Relaxed structures: MgHgZn2Te4

In MgHgZn2Te4, every Te atom was replaced by O, S or Se. Each began in the structure of MgHgZn2Te4, and the atoms and the lattice relaxed within its symmetry.

MgHgZn2Te4 (P3m1), relaxed in BEEF-vdW (VASP):
{"group": "P3m1", "cell": {"a": 4.535, "c": 14.984}, "sites": [["Hg", "1a", 0, 0, 0.254], ["Mg", "1a", 0, 0, 0.7501], ["Te", "1a", 0, 0, 0.4466], ["Te", "1a", 0, 0, 0.9394], ["Te", "1c", "2/3", "1/3", 0.1767], ["Te", "1c", "2/3", "1/3", 0.6839], ["Zn", "1c", "2/3", "1/3", 0.5028], ["Zn", "1c", "2/3", "1/3", 0.9964]]}

MgHgZn2Te4 (P3m1), relaxed in HSE03 (our DFT code):
{"group": "P3m1", "cell": {"a": 4.47, "c": 14.734}, "sites": [["Hg", "1a", 0, 0, 0.2532], ["Mg", "1a", 0, 0, 0.7503], ["Te", "1a", 0, 0, 0.4448], ["Te", "1a", 0, 0, 0.941], ["Te", "1c", "2/3", "1/3", 0.1791], ["Te", "1c", "2/3", "1/3", 0.6826], ["Zn", "1c", "2/3", "1/3", 0.501], ["Zn", "1c", "2/3", "1/3", 0.9979]]}

MgHgZn2O4 (P3m1), relaxed in r2SCAN (our DFT code):
{"group": "P3m1", "cell": {"a": 3.29, "c": 11.106}, "sites": [["Hg", "1a", 0, 0, 0.2623], ["Mg", "1a", 0, 0, 0.7478], ["O", "1a", 0, 0, 0.4648], ["O", "1a", 0, 0, 0.9242], ["O", "1c", "2/3", "1/3", 0.1557], ["O", "1c", "2/3", "1/3", 0.6947], ["Zn", "1c", "2/3", "1/3", 0.5184], ["Zn", "1c", "2/3", "1/3", 0.9821]]}

MgHgZn2O4 (P3m1), relaxed in PBEsol (our DFT code):
{"group": "P3m1", "cell": {"a": 3.287, "c": 11.089}, "sites": [["Hg", "1a", 0, 0, 0.2626], ["Mg", "1a", 0, 0, 0.7474], ["O", "1a", 0, 0, 0.4643], ["O", "1a", 0, 0, 0.9249], ["O", "1c", "2/3", "1/3", 0.1563], ["O", "1c", "2/3", "1/3", 0.6942], ["Zn", "1c", "2/3", "1/3", 0.5178], ["Zn", "1c", "2/3", "1/3", 0.9825]]}

MgHgZn2O4 (P3m1), relaxed in HSE03 (our DFT code):
{"group": "P3m1", "cell": {"a": 3.313, "c": 11.057}, "sites": [["Hg", "1a", 0, 0, 0.2605], ["Mg", "1a", 0, 0, 0.7477], ["O", "1a", 0, 0, 0.4633], ["O", "1a", 0, 0, 0.925], ["O", "1c", "2/3", "1/3", 0.1587], ["O", "1c", "2/3", "1/3", 0.695], ["Zn", "1c", "2/3", "1/3", 0.5175], ["Zn", "1c", "2/3", "1/3", 0.9823]]}

MgHgZn2S4 (P3m1), relaxed in r2SCAN (our DFT code):
{"group": "P3m1", "cell": {"a": 3.938, "c": 13.022}, "sites": [["Hg", "1a", 0, 0, 0.2564], ["Mg", "1a", 0, 0, 0.7493], ["S", "1a", 0, 0, 0.4506], ["S", "1a", 0, 0, 0.9376], ["S", "1c", "2/3", "1/3", 0.1721], ["S", "1c", "2/3", "1/3", 0.6848], ["Zn", "1c", "2/3", "1/3", 0.5057], ["Zn", "1c", "2/3", "1/3", 0.9935]]}

MgHgZn2S4 (P3m1), relaxed in PBEsol (our DFT code):
{"group": "P3m1", "cell": {"a": 3.917, "c": 12.935}, "sites": [["Hg", "1a", 0, 0, 0.256], ["Mg", "1a", 0, 0, 0.7496], ["S", "1a", 0, 0, 0.4499], ["S", "1a", 0, 0, 0.939], ["S", "1c", "2/3", "1/3", 0.173], ["S", "1c", "2/3", "1/3", 0.6839], ["Zn", "1c", "2/3", "1/3", 0.5045], ["Zn", "1c", "2/3", "1/3", 0.9941]]}

MgHgZn2S4 (P3m1), relaxed in HSE03 (our DFT code):
{"group": "P3m1", "cell": {"a": 3.963, "c": 13.02}, "sites": [["Hg", "1a", 0, 0, 0.2549], ["Mg", "1a", 0, 0, 0.7489], ["S", "1a", 0, 0, 0.4498], ["S", "1a", 0, 0, 0.9376], ["S", "1c", "2/3", "1/3", 0.1739], ["S", "1c", "2/3", "1/3", 0.6859], ["Zn", "1c", "2/3", "1/3", 0.5054], ["Zn", "1c", "2/3", "1/3", 0.9936]]}

MgHgZn2Se4 (P3m1), relaxed in r2SCAN (our DFT code):
{"group": "P3m1", "cell": {"a": 4.132, "c": 13.656}, "sites": [["Hg", "1a", 0, 0, 0.2555], ["Mg", "1a", 0, 0, 0.7494], ["Se", "1a", 0, 0, 0.4492], ["Se", "1a", 0, 0, 0.9385], ["Se", "1c", "2/3", "1/3", 0.174], ["Se", "1c", "2/3", "1/3", 0.6844], ["Zn", "1c", "2/3", "1/3", 0.5044], ["Zn", "1c", "2/3", "1/3", 0.9946]]}

MgHgZn2Se4 (P3m1), relaxed in PBEsol (our DFT code):
{"group": "P3m1", "cell": {"a": 4.112, "c": 13.575}, "sites": [["Hg", "1a", 0, 0, 0.2552], ["Mg", "1a", 0, 0, 0.7498], ["Se", "1a", 0, 0, 0.4486], ["Se", "1a", 0, 0, 0.9398], ["Se", "1c", "2/3", "1/3", 0.1748], ["Se", "1c", "2/3", "1/3", 0.6833], ["Zn", "1c", "2/3", "1/3", 0.5034], ["Zn", "1c", "2/3", "1/3", 0.9951]]}

MgHgZn2Se4 (P3m1), relaxed in BEEF-vdW (VASP):
{"group": "P3m1", "cell": {"a": 4.212, "c": 13.916}, "sites": [["Hg", "1a", 0, 0, 0.2554], ["Mg", "1a", 0, 0, 0.7489], ["Se", "1a", 0, 0, 0.4504], ["Se", "1a", 0, 0, 0.9366], ["Se", "1c", "2/3", "1/3", 0.173], ["Se", "1c", "2/3", "1/3", 0.6863], ["Zn", "1c", "2/3", "1/3", 0.5061], ["Zn", "1c", "2/3", "1/3", 0.9934]]}

MgHgZn2Se4 (P3m1), relaxed in HSE03 (our DFT code):
{"group": "P3m1", "cell": {"a": 4.158, "c": 13.669}, "sites": [["Hg", "1a", 0, 0, 0.2544], ["Mg", "1a", 0, 0, 0.7492], ["Se", "1a", 0, 0, 0.4484], ["Se", "1a", 0, 0, 0.9385], ["Se", "1c", "2/3", "1/3", 0.1756], ["Se", "1c", "2/3", "1/3", 0.6851], ["Zn", "1c", "2/3", "1/3", 0.5041], ["Zn", "1c", "2/3", "1/3", 0.9948]]}
